Magnetic moments of Co21Cd2B6 (Fm-3m)

The starting structure is that of Ni21In2B6 (Fm-3m), with Ni replaced by Co, and In replaced by Cd.

Method
VASP relaxed the atoms and the lattice in PBE, with PBE PAW potentials (B, Co, Cd), a 520 eV cutoff, Gaussian smearing of 0.1 eV and 4×4×4 k-points along the computed cell's own vectors. The spins are collinear and spin–orbit coupling is left out, so no moment has an orbital part. An atom's moment is the part within a sphere round it, so the atoms' moments needn't add up to the cell's. In a test, such moments on V to Ni lay typically 0.2 to 0.4 μB from measured ordered moments.

Computing times, on virtual CPUs of a shared Intel Xeon server
Method | k-points | Work | Runs | Total CPU time
PBE (VASP) | 4×4×4 | 1 cell of 29 atoms, relaxed | 2 | 52 min
A total includes any relaxation, mostly from another method's geometry, and further runs for band edges, spin states, other properties or references, whose cells and meshes can differ.

The PBE formation energy is against the pure elements, each relaxed by the same method, and has no fitted corrections. In a test on known compounds, such values lay typically 0.05 eV per atom from measured enthalpies, and over 0.18 in one case of ten. It doesn't show whether the crystal is stable against other compounds.

Structure
The crystal is cubic, Fm-3m (No. 225), with a = 10.586 Å. These and the sites are of the conventional cell, and the computed one has 29 atoms.

Element | Site | Position | Spin moment in PBE (μB)
B | 24e | 0, 0, 0.2749 | −0.08
Co | 32f | 0.1129, 0.1129, 0.3871 | 0.87
Co | 48h | 0, 0.1675, 0.1675 | 1.33
Co | 4a | 0, 0, 0 | 1.75
Cd | 8c | 1/4, 1/4, 1/4 | −0.04

Results
Net spin moment of the 29-atom cell: PBE gives 23.77 μB
Formation energy: PBE gives −0.085 eV/atom
Volume: PBE gives 10.23 Å³ per atom

In PBE the state given has parallel spins, and no gap or one of under 0.1 eV. Its spins started with sizes of 2.5 μB on Co. The crystal was relaxed from a start with parallel spins. No other order was tried, so the true one is left open. The relaxation kept the symmetry of the atoms and their starting spins. Any distortions of under 0.02 Å were then averaged out.